Relaxed structures: Si2CGe

The amount of Sb in Si2CGe was varied, by putting it in place of one Si atom (3-fold site) in cells of 28, 16 and 8 atoms. In each cell the atoms and the lattice relaxed.

Sb substituting for Si (3-fold site) in Si2CGe (R3m), 7.14% Sb, relaxed in PBEsol (VASP):
{"group": "R3", "cell": {"a": 9.282, "c": 17.607}, "sites": [["C", "3a", 0, 0, 0.357], ["C", "9b", 0.0414, 0.6078, 0.6917], ["C", "9b", 0.1368, 0.4327, 0.3587], ["Ge", "3a", 0, 0, 0.8564], ["Ge", "9b", 0.0513, 0.8152, 0.5295], ["Ge", "9b", 0.1502, 0.4364, 0.856], ["Sb", "3a", 0, 0, 0.0061], ["Si", "3a", 0, 0, 0.4651], ["Si", "9b", 0.0306, 0.8035, 0.6632], ["Si", "9b", 0.0519, 0.7996, 0.1301], ["Si", "9b", 0.1381, 0.4259, 0.4666], ["Si", "9b", 0.1543, 0.4396, 0.9927]]}

Sb substituting for Si (3-fold site) in Si2CGe (R3m), 12.5% Sb, relaxed in PBEsol (VASP):
{"group": "R3m", "cell": {"a": 7.156, "c": 17.509}, "sites": [["C", "3a", 0, 0, 0.5023], ["C", "9b", 0.1903, 0.3806, 0.8304], ["Ge", "3a", 0, 0, 0.996], ["Ge", "9b", 0.0034, 0.5017, 0.0014], ["Sb", "3a", 0, 0, 0.8501], ["Si", "3a", 0, 0, 0.3946], ["Si", "9b", 0.0163, 0.5082, 0.8645], ["Si", "9b", 0.17, 0.34, 0.7226]]}

Sb substituting for Si (3-fold site) in Si2CGe (R3m), 25% Sb, relaxed in PBEsol (VASP):
8
Lattice="3.6895 0 0 1.8447 -3.1952 0 1.8447 1.0651 -11.7413" pbc="T T T"
Ge 3.689 -2.13 -11.704
Si 3.689 -2.13 -9.328
C 3.689 0 -8.832
Si 3.689 0 -6.942
Ge 5.534 -1.065 -6.046
Sb 1.845 -1.065 -3.426
C 3.689 -2.13 -2.767
Si 3.689 -2.13 -0.856
